Relaxed structures: MgBiSbF8

In MgBiSbF8, every Mg atom was replaced by Ca or Cd. Each began in the structure of MgBiSbF8, and the atoms and the lattice relaxed within its symmetry.

MgBiSbF8 (Cm), relaxed in LDA (SIESTA):
{"group": "Cm", "cell": {"a": 9.52, "b": 7.071, "c": 4.543, "beta": 108.91}, "sites": [["Bi", "2a", 0.1742, 0.5, 0.3647], ["F", "2a", 0.0906, 0.5, 0.8174], ["F", "2a", 0.1295, 0, 0.744], ["F", "2a", 0.3847, 0.5, 0.277], ["F", "2a", 0.4067, 0, 0.1425], ["F", "4b", 0.1458, 0.1834, 0.2529], ["F", "4b", 0.3508, 0.3102, 0.7561], ["Mg", "2a", 0.499, 0.5, 0.9985], ["Sb", "2a", 0.3223, 0, 0.6379]]}

CaBiSbF8 (Cm), relaxed in rVV10 (our DFT code):
{"group": "Cm", "cell": {"a": 10.725, "b": 7.462, "c": 4.535, "beta": 109.49}, "sites": [["Bi", "2a", 0.1751, 0.5, 0.3367], ["Ca", "2a", 0.4892, 0.5, 0.9612], ["F", "2a", 0.0991, 0.5, 0.7906], ["F", "2a", 0.1623, 0, 0.7744], ["F", "2a", 0.3888, 0.5, 0.3428], ["F", "2a", 0.4289, 0, 0.1202], ["F", "4b", 0.1372, 0.1986, 0.2503], ["F", "4b", 0.331, 0.2873, 0.766], ["Sb", "2a", 0.32, 0, 0.6415]]}

CaBiSbF8 (Cm), relaxed in LDA (SIESTA):
{"group": "Cm", "cell": {"a": 10.636, "b": 7.116, "c": 4.23, "beta": 108.47}, "sites": [["Bi", "2a", 0.1789, 0.5, 0.3148], ["Ca", "2a", 0.4889, 0.5, 0.9251], ["F", "2a", 0.088, 0.5, 0.7295], ["F", "2a", 0.1898, 0, 0.8666], ["F", "2a", 0.4039, 0.5, 0.3519], ["F", "2a", 0.4428, 0, 0.0979], ["F", "4b", 0.1272, 0.1872, 0.298], ["F", "4b", 0.3208, 0.2977, 0.7618], ["Sb", "2a", 0.3119, 0, 0.5945]]}

CdBiSbF8 (Cm), relaxed in rVV10 (our DFT code):
{"group": "Cm", "cell": {"a": 10.431, "b": 7.42, "c": 4.691, "beta": 109.41}, "sites": [["Bi", "2a", 0.1727, 0.5, 0.3451], ["Cd", "2a", 0.4945, 0.5, 0.9868], ["F", "2a", 0.0942, 0.5, 0.8236], ["F", "2a", 0.1476, 0, 0.7334], ["F", "2a", 0.3781, 0.5, 0.3168], ["F", "2a", 0.4155, 0, 0.1276], ["F", "4b", 0.1519, 0.197, 0.2429], ["F", "4b", 0.3341, 0.2937, 0.762], ["Sb", "2a", 0.3254, 0, 0.657]]}

CdBiSbF8 (Cm), relaxed in HSE06+D3(BJ) (our DFT code):
{"group": "Cm", "cell": {"a": 10.158, "b": 7.293, "c": 4.858, "beta": 109.09}, "sites": [["Bi", "2a", 0.1706, 0.5, 0.3354], ["Cd", "2a", 0.4964, 0.5, 0.9924], ["F", "2a", 0.1002, 0.5, 0.867], ["F", "2a", 0.1485, 0, 0.7332], ["F", "2a", 0.3701, 0.5, 0.2937], ["F", "2a", 0.4067, 0, 0.105], ["F", "4b", 0.1486, 0.1994, 0.2465], ["F", "4b", 0.3403, 0.2915, 0.7542], ["Sb", "2a", 0.3295, 0, 0.6717]]}

CdBiSbF8 (Cm), relaxed in LDA (SIESTA) (doubtful: it relaxed to a cell whose proportions differ from the given one's by over 8%):
{"group": "Cm", "cell": {"a": 10.232, "b": 7.102, "c": 4.351, "beta": 108.9}, "sites": [["Bi", "2a", 0.1738, 0.5, 0.365], ["Cd", "2a", 0.4934, 0.5, 0.9808], ["F", "2a", 0.083, 0.5, 0.7975], ["F", "2a", 0.1377, 0, 0.6952], ["F", "2a", 0.3917, 0.5, 0.3642], ["F", "2a", 0.4212, 0, 0.1519], ["F", "4b", 0.1686, 0.1889, 0.2208], ["F", "4b", 0.3197, 0.2997, 0.7906], ["Sb", "2a", 0.3226, 0, 0.6228]]}

CdBiSbF8 (Cm), held on the lattice of MgBiSbF8, relaxed in r2SCAN+D3(BJ) (our DFT code):
{"group": "Cm", "cell": {"a": 9.526, "b": 7.078, "c": 4.843, "beta": 109.06}, "sites": [["Bi", "2a", 0.1646, 0.5, 0.3578], ["Cd", "2a", 0.4974, 0.5, 0.9948], ["F", "2a", 0.1047, 0.5, 0.88], ["F", "2a", 0.136, 0, 0.6994], ["F", "2a", 0.3771, 0.5, 0.3161], ["F", "2a", 0.3966, 0, 0.0955], ["F", "4b", 0.165, 0.1967, 0.2411], ["F", "4b", 0.3301, 0.2943, 0.7591], ["Sb", "2a", 0.3336, 0, 0.656]]}

CdBiSbF8 (Cm), held on the lattice of MgBiSbF8, relaxed in rVV10 (our DFT code):
{"group": "Cm", "cell": {"a": 9.753, "b": 7.221, "c": 4.779, "beta": 109.45}, "sites": [["Bi", "2a", 0.1675, 0.5, 0.3626], ["Cd", "2a", 0.498, 0.5, 0.9966], ["F", "2a", 0.0955, 0.5, 0.8452], ["F", "2a", 0.1334, 0, 0.6988], ["F", "2a", 0.38, 0.5, 0.3211], ["F", "2a", 0.4032, 0, 0.1202], ["F", "4b", 0.1675, 0.1975, 0.2354], ["F", "4b", 0.3285, 0.2957, 0.7661], ["Sb", "2a", 0.3305, 0, 0.6525]]}

CdBiSbF8 (Cm), held on the lattice of MgBiSbF8, relaxed in HSE06+D3(BJ) (our DFT code):
{"group": "Cm", "cell": {"a": 9.565, "b": 7.076, "c": 4.836, "beta": 109.23}, "sites": [["Bi", "2a", 0.1655, 0.5, 0.3544], ["Cd", "2a", 0.4977, 0.5, 0.9956], ["F", "2a", 0.103, 0.5, 0.8779], ["F", "2a", 0.1367, 0, 0.7019], ["F", "2a", 0.376, 0.5, 0.313], ["F", "2a", 0.3977, 0, 0.0976], ["F", "4b", 0.1638, 0.1972, 0.2422], ["F", "4b", 0.3315, 0.294, 0.7584], ["Sb", "2a", 0.3328, 0, 0.6584]]}

CdBiSbF8 (Cm), held on the lattice of MgBiSbF8, relaxed in LDA (SIESTA):
{"group": "Cm", "cell": {"a": 9.522, "b": 7.071, "c": 4.545, "beta": 108.92}, "sites": [["Bi", "2a", 0.1664, 0.5, 0.3759], ["Cd", "2a", 0.4961, 0.5, 0.9917], ["F", "2a", 0.0944, 0.5, 0.8376], ["F", "2a", 0.1307, 0, 0.6867], ["F", "2a", 0.3861, 0.5, 0.3409], ["F", "2a", 0.4048, 0, 0.1312], ["F", "4b", 0.1746, 0.1929, 0.2286], ["F", "4b", 0.3214, 0.297, 0.7771], ["Sb", "2a", 0.3295, 0, 0.6245]]}
